Relaxed structures: Ti3N2O3

In Ti3N2O3, every Ti atom was replaced by Ge, Zr, Nb or Hf. Each began in the structure of Ti3N2O3, and the atoms and the lattice relaxed within its symmetry.

Hf3N2O3 (Cmc21), relaxed in PBEsol (Quantum ESPRESSO):
{"group": "Cmc2_1", "cell": {"a": 3.929, "b": 10.573, "c": 10.635}, "sites": [["Hf", "4a", 0, 0.1364, 0.9459], ["Hf", "4a", 0, 0.1366, 0.5602], ["Hf", "4a", 0, 0.1859, 0.2509], ["N", "4a", 0, 0.0476, 0.1147], ["N", "4a", 0, 0.2941, 0.425], ["O", "4a", 0, 0.044, 0.3825], ["O", "4a", 0, 0.2445, 0.7397], ["O", "4a", 0, 0.309, 0.0812]]}

Hf3N2O3 (Cmc21), held on the lattice of Ti3N2O3, relaxed in PBEsol (Quantum ESPRESSO):
{"group": "Cmc2_1", "cell": {"a": 3.736, "b": 9.812, "c": 9.915}, "sites": [["Hf", "4a", 0, 0.1348, 0.5594], ["Hf", "4a", 0, 0.1377, 0.9429], ["Hf", "4a", 0, 0.1957, 0.2508], ["N", "4a", 0, 0.0491, 0.1203], ["N", "4a", 0, 0.302, 0.4284], ["O", "4a", 0, 0.0444, 0.3764], ["O", "4a", 0, 0.2356, 0.7445], ["O", "4a", 0, 0.3161, 0.0774]]}
